Relaxed structures: Al4N2PAs

One point defect at a time was put into Al4N2PAs: As-on-Al antisite (site 4 of 4); P-on-As antisite. The perfect cell has 32 atoms. Its lattice was held, and the atoms relaxed.

A neutral As-on-Al antisite (site 4 of 4) in Al4N2PAs (R3m), 32-atom cell, relaxed in r2SCAN (VASP):
{"group": "R3m", "cell": {"a": 6.974, "c": 35.21}, "sites": [["Al", "3a", 0, 0, 0.0114], ["Al", "3a", 0, 0, 0.5082], ["Al", "3a", 0, 0, 0.7436], ["Al", "9b", 0.0018, 0.5009, 0.0096], ["Al", "9b", 0.0083, 0.5042, 0.5068], ["Al", "9b", 0.167, 0.334, 0.0793], ["Al", "9b", 0.1712, 0.3424, 0.5756], ["As", "3a", 0, 0, 0.238], ["As", "3a", 0, 0, 0.3073], ["As", "9b", 0.1678, 0.3356, 0.6448], ["N", "3a", 0, 0, 0.0648], ["N", "3a", 0, 0, 0.5619], ["N", "9b", 0.0048, 0.5024, 0.0631], ["N", "9b", 0.0412, 0.5206, 0.5602], ["P", "3a", 0, 0, 0.8086], ["P", "9b", 0.1667, 0.3335, 0.146]]}

A neutral As-on-Al antisite (site 4 of 4) in Al4N2PAs (R3m), 32-atom cell, relaxed in PBEsol (VASP):
{"group": "R3m", "cell": {"a": 6.938, "c": 35.437}, "sites": [["Al", "3a", 0, 0, 0.2562], ["Al", "3a", 0, 0, 0.4915], ["Al", "3a", 0, 0, 0.9881], ["Al", "9b", 0.0009, 0.5005, 0.254], ["Al", "9b", 0.008, 0.504, 0.758], ["Al", "9b", 0.1702, 0.3404, 0.8261], ["Al", "9b", 0.1751, 0.3502, 0.322], ["As", "3a", 0, 0, 0.6952], ["As", "3a", 0, 0, 0.7693], ["As", "9b", 0.169, 0.3379, 0.0219], ["N", "3a", 0, 0, 0.4378], ["N", "3a", 0, 0, 0.9348], ["N", "9b", 0.1675, 0.335, 0.269], ["N", "9b", 0.1866, 0.3731, 0.773], ["P", "3a", 0, 0, 0.1915], ["P", "9b", 0.0006, 0.5003, 0.1878]]}

A neutral P-on-As antisite in Al4N2PAs (R3m), 32-atom cell, relaxed in r2SCAN (VASP):
{"group": "R3m", "cell": {"a": 6.974, "c": 35.21}, "sites": [["Al", "3a", 0, 0, 0.0098], ["Al", "3a", 0, 0, 0.2436], ["Al", "3a", 0, 0, 0.5068], ["Al", "3a", 0, 0, 0.7445], ["Al", "9b", 0.0066, 0.5033, 0.0092], ["Al", "9b", 0.1667, 0.3333, 0.5754], ["Al", "9b", 0.1668, 0.3335, 0.0782], ["Al", "9b", 0.1669, 0.3339, 0.8404], ["As", "9b", 0.0007, 0.5003, 0.3107], ["N", "3a", 0, 0, 0.0634], ["N", "3a", 0, 0, 0.5608], ["N", "9b", 0.0016, 0.5008, 0.063], ["N", "9b", 0.1671, 0.3342, 0.8944], ["P", "3a", 0, 0, 0.3114], ["P", "3a", 0, 0, 0.8115], ["P", "9b", 0.0002, 0.5001, 0.8114]]}

A neutral P-on-As antisite in Al4N2PAs (R3m), 32-atom cell, relaxed in PBEsol (VASP):
{"group": "R3m", "cell": {"a": 6.938, "c": 35.437}, "sites": [["Al", "3a", 0, 0, 0.2554], ["Al", "3a", 0, 0, 0.493], ["Al", "3a", 0, 0, 0.7573], ["Al", "3a", 0, 0, 0.9892], ["Al", "9b", 0, 0.5, 0.2549], ["Al", "9b", 0.0004, 0.5002, 0.4928], ["Al", "9b", 0.1667, 0.3334, 0.0923], ["Al", "9b", 0.1708, 0.3417, 0.3232], ["As", "9b", 0.1673, 0.3346, 0.0233], ["N", "3a", 0, 0, 0.4391], ["N", "3a", 0, 0, 0.936], ["N", "9b", 0.0009, 0.5004, 0.4388], ["N", "9b", 0.1674, 0.3348, 0.2698], ["P", "3a", 0, 0, 0.1888], ["P", "3a", 0, 0, 0.6893], ["P", "9b", 0.1668, 0.3335, 0.5221]]}
